Relaxed structures: WFe2Al

Films of WFe2Al with (110) faces were cut to different thicknesses. Each has the bulk's composition, and bare surfaces. The in-plane lattice was held at the bulk's, and all atoms relaxed.

The (110) surface of WFe2Al (Fm-3m), 6.2 Å film, spin-polarized, not the ground state, relaxed in PBE (VASP):
12
Lattice="4.1384 0 0 0 5.8525 0 0 0 17.1389" pbc="T T F"
Al 2.069 2.926 6.31
W 2.069 0 6.568
Fe 0 1.462 6.62
Fe 0 4.391 6.62
Al 0 0 8.569
Fe 2.069 1.454 8.569
W 0 2.926 8.569
Fe 2.069 4.398 8.569
Fe 0 1.462 10.519
Fe 0 4.391 10.519
W 2.069 0 10.571
Al 2.069 2.926 10.828

The (110) surface of WFe2Al (Fm-3m), 8.3 Å film, spin-polarized, not the ground state, relaxed in PBE (VASP):
16
Lattice="4.1384 0 0 0 5.8525 0 0 0 19.2083" pbc="T T F"
Al 2.069 2.926 6.33
W 2.069 0 6.584
Fe 0 1.456 6.583
Fe 0 4.397 6.583
W 0 2.926 8.509
Al 0 0 8.59
Fe 2.069 1.462 8.558
Fe 2.069 4.391 8.558
Fe 0 1.464 10.65
Al 2.069 2.926 10.618
Fe 0 4.388 10.65
W 2.069 0 10.699
Fe 2.069 1.471 12.625
W 0 2.926 12.624
Fe 2.069 4.382 12.625
Al 0 0 12.878
